Relaxed structures: Ti8CN3

Hydrostatic pressure was applied to Ti8CN3. The atoms and the lattice relaxed at each pressure.

Ti8CN3 (P2/m), at 3 GPa, relaxed in r2SCAN (VASP):
{"group": "P2/m", "cell": {"a": 4.943, "b": 3.042, "c": 9.859, "beta": 90.02}, "sites": [["C", "1c", 0, 0, 0.5], ["N", "1a", 0, 0, 0], ["N", "2n", 0.4987, 0.5, 0.7512], ["Ti", "2m", 0.2982, 0, 0.1466], ["Ti", "2m", 0.2997, 0, 0.6494], ["Ti", "2n", 0.2019, 0.5, 0.8984], ["Ti", "2n", 0.2023, 0.5, 0.396]]}

Ti8CN3 (P2/m), at 3 GPa, relaxed in PBEsol (VASP):
{"group": "P2/m", "cell": {"a": 4.905, "b": 3.018, "c": 9.785, "beta": 90.04}, "sites": [["C", "1c", 0, 0, 0.5], ["N", "1a", 0, 0, 0], ["N", "2n", 0.4989, 0.5, 0.7515], ["Ti", "2m", 0.2983, 0, 0.1467], ["Ti", "2m", 0.2999, 0, 0.6496], ["Ti", "2n", 0.2021, 0.5, 0.8986], ["Ti", "2n", 0.2024, 0.5, 0.3957]]}

Ti8CN3 (P2/m), at 6 GPa, relaxed in r2SCAN (VASP):
{"group": "P2/m", "cell": {"a": 4.921, "b": 3.03, "c": 9.814, "beta": 90.01}, "sites": [["C", "1c", 0, 0, 0.5], ["N", "1a", 0, 0, 0], ["N", "2n", 0.4987, 0.5, 0.7513], ["Ti", "2m", 0.298, 0, 0.1465], ["Ti", "2m", 0.2995, 0, 0.6493], ["Ti", "2n", 0.2021, 0.5, 0.8983], ["Ti", "2n", 0.2026, 0.5, 0.3959]]}

Ti8CN3 (P2/m), at 6 GPa, relaxed in PBEsol (VASP):
{"group": "P2/m", "cell": {"a": 4.883, "b": 3.006, "c": 9.742, "beta": 90.03}, "sites": [["C", "1c", 0, 0, 0.5], ["N", "1a", 0, 0, 0], ["N", "2n", 0.4989, 0.5, 0.7515], ["Ti", "2m", 0.298, 0, 0.1467], ["Ti", "2m", 0.2997, 0, 0.6495], ["Ti", "2n", 0.2023, 0.5, 0.8986], ["Ti", "2n", 0.2026, 0.5, 0.3956]]}

Ti8CN3 (P2/m), at 9 GPa, relaxed in r2SCAN (VASP):
{"group": "P2/m", "cell": {"a": 4.9, "b": 3.018, "c": 9.771, "beta": 90.01}, "sites": [["C", "1c", 0, 0, 0.5], ["N", "1a", 0, 0, 0], ["N", "2n", 0.4987, 0.5, 0.7513], ["Ti", "2m", 0.2979, 0, 0.1464], ["Ti", "2m", 0.2995, 0, 0.6491], ["Ti", "2n", 0.2021, 0.5, 0.8982], ["Ti", "2n", 0.2026, 0.5, 0.3957]]}

Ti8CN3 (P2/m), at 9 GPa, relaxed in PBEsol (VASP):
{"group": "P2/m", "cell": {"a": 4.864, "b": 2.994, "c": 9.698, "beta": 90.03}, "sites": [["C", "1c", 0, 0, 0.5], ["N", "1a", 0, 0, 0], ["N", "2n", 0.4989, 0.5, 0.7516], ["Ti", "2m", 0.2983, 0, 0.1464], ["Ti", "2m", 0.3, 0, 0.6491], ["Ti", "2n", 0.202, 0.5, 0.8983], ["Ti", "2n", 0.2023, 0.5, 0.3953]]}

Ti8CN3 (P2/m), at 12 GPa, relaxed in r2SCAN (VASP):
{"group": "P2/m", "cell": {"a": 4.881, "b": 3.006, "c": 9.729, "beta": 90.01}, "sites": [["C", "1c", 0, 0, 0.5], ["N", "1a", 0, 0, 0], ["N", "2n", 0.4986, 0.5, 0.7513], ["Ti", "2m", 0.298, 0, 0.1462], ["Ti", "2m", 0.2996, 0, 0.6489], ["Ti", "2n", 0.202, 0.5, 0.898], ["Ti", "2n", 0.2025, 0.5, 0.3955]]}

Ti8CN3 (P2/m), at 12 GPa, relaxed in PBEsol (VASP):
{"group": "P2/m", "cell": {"a": 4.845, "b": 2.983, "c": 9.659, "beta": 90.03}, "sites": [["C", "1c", 0, 0, 0.5], ["N", "1a", 0, 0, 0], ["N", "2n", 0.4989, 0.5, 0.7516], ["Ti", "2m", 0.2981, 0, 0.1463], ["Ti", "2m", 0.2999, 0, 0.649], ["Ti", "2n", 0.2022, 0.5, 0.8982], ["Ti", "2n", 0.2024, 0.5, 0.3952]]}
